Computed properties of SbAl3N4 (Cm)

SbAl3N4 was built from InB3N4 (Cm; itself made from BN by substitution) by replacing In by Sb, then replacing B by Al.

Method
The geometry is from r2SCAN (VASP, 520 eV cutoff) under symmetry constraints. Single-point runs followed with the hybrid HSE06 (VASP). Values from PBEsol (VASP) follow a separate relaxation.

Computing times, on virtual CPUs of a shared AMD EPYC server
Method | k-points | One run
r2SCAN (VASP) | 9×9×4 | 3.2 min on 4 CPUs
PBEsol (VASP) | 9×9×4 | 3.5 min on 1 CPU
r2SCAN-L (VASP) | 9×9×4 | 5.8 min on 2 CPUs
HSE06 (VASP) | 5×5×2 | 6.5 min on 12 CPUs
RPA@r2SCAN (VASP) | n/a | 84 min on 16 CPUs
One run is the wall time to compute the 8-atom cell from scratch, at fixed geometry with those k-points, plus any analysis of its bands, orbitals and charges, which differs between methods. The RPA's time for a cell covers about twenty starts of its program, on the primitive cell and several k-meshes, which count as one run.

Spin-orbit coupling is left out of the properties listed below, though the crystal holds Sb.

Structure
The crystal is monoclinic (Cm). Its primitive cell in extended XYZ format, in Å:
8
Lattice="5.3542 -1.5709 -0.7713 5.3542 1.5709 -0.7713 -1.8454 0 7.1012" pbc="T T T"
Al 10.385 0 -1.18
Al 4.043 0 3.767
Al 1.355 0 4.638
N 5.778 0 0.145
N -0.462 0 4.528
N 7.448 0 4.519
N 2.337 0 2.899
Sb 7.706 0 0.757

Sb has 3 N at 2.02 to 2.09 Å.

Properties
Property | Method and value
Band gap (eV) | r2SCAN gives 1.60, HSE06 gives 2.19, PBEsol gives 1.32
Formation energy (eV/atom) | r2SCAN gives −0.815, PBEsol gives −0.698
Volume per atom (Å³) | r2SCAN gives 14.37, PBEsol gives 14.16
Harmonic-mean electron mass (m_e) | r2SCAN gives 0.575, PBEsol gives 0.559
Harmonic-mean hole mass (m_e) | r2SCAN gives 1.00

In r2SCAN the gap is indirect; the valence edge is mainly N p; the conduction edge is mainly N p and Sb p.

Stability
At 0 K, the machine-learned potential PET-OMat-S finds a vibration that is very soft or unstable. The RPA's numerical error is about 5 meV per atom in a crystal with a clear gap and 15 in one without, or at times three times that, so it doesn't resolve smaller differences. In RPA@r2SCAN (VASP), at the r2SCAN geometry, this crystal's formation energy from the elements is −0.726 eV/atom.